Crystal record: ScSbSe3 (P21/m)

The starting structure is a calculated one from the Alexandria database (agm005829847).

VASP relaxed the cell in HSE06+D3, with PBE PAW potentials (Sc_sv, Se, Sb_GW), a 450 eV cutoff, Gaussian smearing of 0.02 eV, 25% exact exchange screened at 0.2 1/Å, Pulay mixing, and energies, forces and stresses corrected to twice the k-points along each axis by r2SCAN's change. A copy was also relaxed with r2SCAN+D3(BJ) (our DFT code) and the machine-learned potential PET-OMAD-S+D3(BJ).

Computing times, on virtual CPUs of a shared AMD EPYC server
Method | k-points | One run
HSE06+D3 (VASP) | 3×4×2 | not given
r2SCAN+D3(BJ) (our DFT code) | 4×7×3 | 71 s on 1 CPU
GLLB-SC (GPAW) | 4×7×3 | not given
HISS (our DFT code) | 2×4×2 | 1.9 min on 1 CPU
PET-OMAD-S+D3(BJ) | n/a | under 1 s on 1 CPU
One run is the wall time to compute the 10-atom cell from scratch, at fixed geometry with those k-points, plus any analysis of its bands, orbitals and charges, which differs between methods. Semilocal runs correct the energies, forces and stresses of HSE06+D3 (VASP) for a coarse k-mesh, and a single run's time leaves them out.

Spin-orbit coupling is left out of the properties listed below, though the crystal holds Sb. HSE06+D3 (VASP): In tests on layered crystals, this functional mostly had a layer's own lattice within 1%, but put the layers 2 to 3% too far apart. The HSE06+D3 k-mesh is coarse, which can put its gap about 0.05 eV off.

data_ScSbSe3
_symmetry_space_group_name_H-M 'P21/m'
_symmetry_Int_Tables_number 11
_cell_length_a 6.989
_cell_length_b 3.88
_cell_length_c 9.802
_cell_angle_alpha 90
_cell_angle_beta 90.19
_cell_angle_gamma 90
loop_
_atom_site_label
_atom_site_fract_x
_atom_site_fract_y
_atom_site_fract_z
Sc1 0.0683 0.75 0.3293
Se1 0.9101 0.25 0.1731
Se2 0.3972 0.75 0.1648
Se3 0.2233 0.25 0.4908
Sb1 0.5802 0.25 0.3018

Property | HSE06+D3 | r2SCAN+D3(BJ) | PET-OMAD-S+D3(BJ)
Band gap (eV) | 1.15 | 0.80 | n/a
Formation energy (eV/atom) | n/a | −1.117 | −0.946
Volume per atom (Å³) | 26.58 | 26.20 | 24.05
Bulk modulus (GPa) | n/a | n/a | 36
Harmonic-mean electron mass (m_e) | n/a | 0.699 | n/a

In HSE06+D3 the gap is indirect; the conduction edge is mainly Sc d and Sb p. BEEF-vdW in the program VASP disagrees on the volume per atom, giving 28.56 Å³.

At 0 K, rVV10 in our DFT code finds no imaginary vibration at the zone centre.